Relaxed structures: Ti7Cu3Al4

In Ti7Cu3Al4, every Cu atom was replaced by Ru or Ag. Each began in the structure of Ti7Cu3Al4, and the atoms and the lattice relaxed within its symmetry.

Ti7Ag3Al4 (P4mm), held on the lattice of Ti7Cu3Al4, relaxed in PBE (Quantum ESPRESSO) (doubtful):
{"group": "P4mm", "cell": {"a": 2.813, "c": 27.209}, "sites": [["Ag", "1a", 0, 0, 0.2844], ["Ag", "1a", 0, 0, 0.4315], ["Ag", "1a", 0, 0, 0.9981], ["Al", "1a", 0, 0, 0.1411], ["Al", "1a", 0, 0, 0.5742], ["Al", "1a", 0, 0, 0.7149], ["Al", "1a", 0, 0, 0.8557], ["Ti", "1b", 0.5, 0.5, 0.0722], ["Ti", "1b", 0.5, 0.5, 0.2099], ["Ti", "1b", 0.5, 0.5, 0.3579], ["Ti", "1b", 0.5, 0.5, 0.5061], ["Ti", "1b", 0.5, 0.5, 0.6445], ["Ti", "1b", 0.5, 0.5, 0.7854], ["Ti", "1b", 0.5, 0.5, 0.924]]}
